Relaxed structures: Pt3PdGeSi3

Biaxial strain was applied to Pt3PdGeSi3 in the (100) plane. Positive strain is tensile. Indices refer to the conventional cell of the ordered crystal (Pm). The atoms and the rest of the lattice relaxed, so that the only stress is the imposed one.

Pt3PdGeSi3 (Pm), relaxed in optB88-vdW (VASP):
{"group": "Pm", "cell": {"a": 5.745, "b": 3.628, "c": 6.091, "beta": 90.15}, "sites": [["Ge", "1b", 0.8142, 0.5, 0.4147], ["Pd", "1a", 0.0017, 0, 0.1855], ["Pt", "1a", 0.4869, 0, 0.2989], ["Pt", "1b", 0.0079, 0.5, 0.8112], ["Pt", "1b", 0.5005, 0.5, 0.704], ["Si", "1a", 0.1843, 0, 0.5853], ["Si", "1a", 0.6855, 0, 0.9185], ["Si", "1b", 0.319, 0.5, 0.0819]]}

Pt3PdGeSi3 (Pm), relaxed in vdW-DF2 (SIESTA):
{"group": "Pm", "cell": {"a": 5.996, "b": 3.725, "c": 6.317, "beta": 90.13}, "sites": [["Ge", "1b", 0.8067, 0.5, 0.4142], ["Pd", "1a", 0.9946, 0, 0.1833], ["Pt", "1a", 0.4746, 0, 0.2957], ["Pt", "1b", 0.0195, 0.5, 0.8064], ["Pt", "1b", 0.5092, 0.5, 0.7127], ["Si", "1a", 0.1905, 0, 0.5877], ["Si", "1a", 0.6899, 0, 0.9183], ["Si", "1b", 0.315, 0.5, 0.0815]]}

Pt3PdGeSi3 (Pm), -1.5% biaxial strain in the (100) plane, relaxed in r2SCAN (VASP):
{"group": "Pm", "cell": {"a": 5.742, "b": 3.546, "c": 5.953, "beta": 90.23}, "sites": [["Ge", "1b", 0.8164, 0.5, 0.4171], ["Pd", "1a", 0.0045, 0, 0.1864], ["Pt", "1a", 0.4887, 0, 0.301], ["Pt", "1b", 0.006, 0.5, 0.8121], ["Pt", "1b", 0.4981, 0.5, 0.7005], ["Si", "1a", 0.181, 0, 0.5833], ["Si", "1a", 0.6823, 0, 0.921], ["Si", "1b", 0.323, 0.5, 0.0787]]}

Pt3PdGeSi3 (Pm), -1.5% biaxial strain in the (100) plane, relaxed in PBEsol (Quantum ESPRESSO):
{"group": "Pm", "cell": {"a": 5.706, "b": 3.536, "c": 5.906, "beta": 90.2}, "sites": [["Ge", "1b", 0.8177, 0.5, 0.4152], ["Pd", "1a", 0.0087, 0, 0.1852], ["Pt", "1a", 0.4924, 0, 0.3032], ["Pt", "1b", 0.0016, 0.5, 0.8138], ["Pt", "1b", 0.4942, 0.5, 0.6979], ["Si", "1a", 0.1804, 0, 0.5848], ["Si", "1a", 0.6822, 0, 0.9197], ["Si", "1b", 0.3228, 0.5, 0.0803]]}

Pt3PdGeSi3 (Pm), -1.5% biaxial strain in the (100) plane, relaxed in vdW-DF2 (SIESTA):
{"group": "Pm", "cell": {"a": 6.101, "b": 3.669, "c": 6.227, "beta": 90.21}, "sites": [["Ge", "1b", 0.8054, 0.5, 0.4148], ["Pd", "1a", 0.9982, 0, 0.1844], ["Pt", "1a", 0.4745, 0, 0.2971], ["Pt", "1b", 0.0202, 0.5, 0.8053], ["Pt", "1b", 0.5083, 0.5, 0.7123], ["Si", "1a", 0.1878, 0, 0.5855], ["Si", "1a", 0.6897, 0, 0.9209], ["Si", "1b", 0.3158, 0.5, 0.0797]]}

Pt3PdGeSi3 (Pm), +1.5% biaxial strain in the (100) plane, relaxed in r2SCAN (VASP):
{"group": "Pm", "cell": {"a": 5.571, "b": 3.654, "c": 6.134, "beta": 90.09}, "sites": [["Ge", "1b", 0.8179, 0.5, 0.4163], ["Pd", "1a", 0.9988, 0, 0.1847], ["Pt", "1a", 0.4881, 0, 0.2987], ["Pt", "1b", 0.0068, 0.5, 0.8118], ["Pt", "1b", 0.5006, 0.5, 0.7029], ["Si", "1a", 0.1843, 0, 0.5856], ["Si", "1a", 0.6823, 0, 0.918], ["Si", "1b", 0.3213, 0.5, 0.082]]}

Pt3PdGeSi3 (Pm), +1.5% biaxial strain in the (100) plane, relaxed in PBEsol (Quantum ESPRESSO):
{"group": "Pm", "cell": {"a": 5.528, "b": 3.643, "c": 6.086, "beta": 90.06}, "sites": [["Ge", "1b", 0.8201, 0.5, 0.4142], ["Pd", "1a", 0.0026, 0, 0.183], ["Pt", "1a", 0.4915, 0, 0.3016], ["Pt", "1b", 0.0028, 0.5, 0.8135], ["Pt", "1b", 0.4972, 0.5, 0.7], ["Si", "1a", 0.1829, 0, 0.5871], ["Si", "1a", 0.6812, 0, 0.9166], ["Si", "1b", 0.3217, 0.5, 0.0839]]}

Pt3PdGeSi3 (Pm), +1.5% biaxial strain in the (100) plane, relaxed in vdW-DF2 (SIESTA):
{"group": "Pm", "cell": {"a": 5.901, "b": 3.781, "c": 6.416, "beta": 90.02}, "sites": [["Ge", "1b", 0.8068, 0.5, 0.5865], ["Pd", "1a", 0.9913, 0, 0.8181], ["Pt", "1a", 0.474, 0, 0.7062], ["Pt", "1b", 0.0192, 0.5, 0.1931], ["Pt", "1b", 0.5104, 0.5, 0.2857], ["Si", "1a", 0.1943, 0, 0.4099], ["Si", "1a", 0.691, 0, 0.0843], ["Si", "1b", 0.313, 0.5, 0.9162]]}

Pt3PdGeSi3 (Pm), +3% biaxial strain in the (100) plane, relaxed in r2SCAN (VASP):
{"group": "Pm", "cell": {"a": 5.506, "b": 3.708, "c": 6.225, "beta": 90.0}, "sites": [["Ge", "1b", 0.8166, 0.5, 0.5845], ["Pd", "1a", 0.997, 0, 0.8155], ["Pt", "1a", 0.4873, 0, 0.7034], ["Pt", "1b", 0.0069, 0.5, 0.1888], ["Pt", "1b", 0.5015, 0.5, 0.2948], ["Si", "1a", 0.1875, 0, 0.4128], ["Si", "1a", 0.6842, 0, 0.0837], ["Si", "1b", 0.3191, 0.5, 0.9166]]}

Pt3PdGeSi3 (Pm), +3% biaxial strain in the (100) plane, relaxed in PBEsol (Quantum ESPRESSO):
{"group": "Pm", "cell": {"a": 5.459, "b": 3.697, "c": 6.176, "beta": 90.03}, "sites": [["Ge", "1b", 0.8196, 0.5, 0.5865], ["Pd", "1a", 0.0003, 0, 0.8175], ["Pt", "1a", 0.4906, 0, 0.7001], ["Pt", "1b", 0.0033, 0.5, 0.1871], ["Pt", "1b", 0.4983, 0.5, 0.2981], ["Si", "1a", 0.1856, 0, 0.4113], ["Si", "1a", 0.6824, 0, 0.0851], ["Si", "1b", 0.3199, 0.5, 0.9145]]}

Pt3PdGeSi3 (Pm), +3% biaxial strain in the (100) plane, relaxed in optB88-vdW (VASP):
{"group": "Pm", "cell": {"a": 5.584, "b": 3.737, "c": 6.274, "beta": 90.0}, "sites": [["Ge", "1b", 0.8142, 0.5, 0.5865], ["Pd", "1a", 0.9959, 0, 0.8162], ["Pt", "1a", 0.4851, 0, 0.7042], ["Pt", "1b", 0.0089, 0.5, 0.189], ["Pt", "1b", 0.5033, 0.5, 0.293], ["Si", "1a", 0.1896, 0, 0.4114], ["Si", "1a", 0.687, 0, 0.0852], ["Si", "1b", 0.3159, 0.5, 0.9145]]}

Pt3PdGeSi3 (Pm), +3% biaxial strain in the (100) plane, relaxed in vdW-DF2 (SIESTA):
{"group": "Pm", "cell": {"a": 5.827, "b": 3.836, "c": 6.511, "beta": 90.31}, "sites": [["Ge", "1b", 0.8052, 0.5, 0.5876], ["Pd", "1a", 0.9877, 0, 0.8206], ["Pt", "1a", 0.4716, 0, 0.7085], ["Pt", "1b", 0.0197, 0.5, 0.1935], ["Pt", "1b", 0.5126, 0.5, 0.2822], ["Si", "1a", 0.2, 0, 0.4064], ["Si", "1a", 0.6929, 0, 0.0871], ["Si", "1b", 0.3101, 0.5, 0.9141]]}

Pt3PdGeSi3 (Pm), +3% biaxial strain in the (100) plane, other dimensions held, relaxed in r2SCAN (VASP):
{"group": "Pm", "cell": {"a": 5.649, "b": 3.708, "c": 6.225, "beta": 90.15}, "sites": [["Ge", "1b", 0.8132, 0.5, 0.4158], ["Pd", "1a", 0.9937, 0, 0.1851], ["Pt", "1a", 0.4826, 0, 0.2959], ["Pt", "1b", 0.0127, 0.5, 0.8094], ["Pt", "1b", 0.5057, 0.5, 0.7072], ["Si", "1a", 0.1885, 0, 0.5872], ["Si", "1a", 0.685, 0, 0.9172], ["Si", "1b", 0.3186, 0.5, 0.0823]]}

Pt3PdGeSi3 (Pm), +3% biaxial strain in the (100) plane, other dimensions held, relaxed in PBEsol (Quantum ESPRESSO):
{"group": "Pm", "cell": {"a": 5.611, "b": 3.697, "c": 6.176, "beta": 90.14}, "sites": [["Ge", "1b", 0.8156, 0.5, 0.414], ["Pd", "1a", 0.9981, 0, 0.1836], ["Pt", "1a", 0.4865, 0, 0.2988], ["Pt", "1b", 0.0079, 0.5, 0.8113], ["Pt", "1b", 0.5015, 0.5, 0.7039], ["Si", "1a", 0.1872, 0, 0.5884], ["Si", "1a", 0.6843, 0, 0.9159], ["Si", "1b", 0.3189, 0.5, 0.0842]]}

Pt3PdGeSi3 (Pm), +3% biaxial strain in the (100) plane, other dimensions held, relaxed in vdW-DF2 (SIESTA):
{"group": "Pm", "cell": {"a": 5.998, "b": 3.836, "c": 6.511, "beta": 90.08}, "sites": [["Ge", "1b", 0.8011, 0.5, 0.4117], ["Pd", "1a", 0.9838, 0, 0.1781], ["Pt", "1a", 0.4642, 0, 0.2935], ["Pt", "1b", 0.0297, 0.5, 0.803], ["Pt", "1b", 0.5202, 0.5, 0.7203], ["Si", "1a", 0.1993, 0, 0.5934], ["Si", "1a", 0.692, 0, 0.9142], ["Si", "1b", 0.3096, 0.5, 0.0857]]}
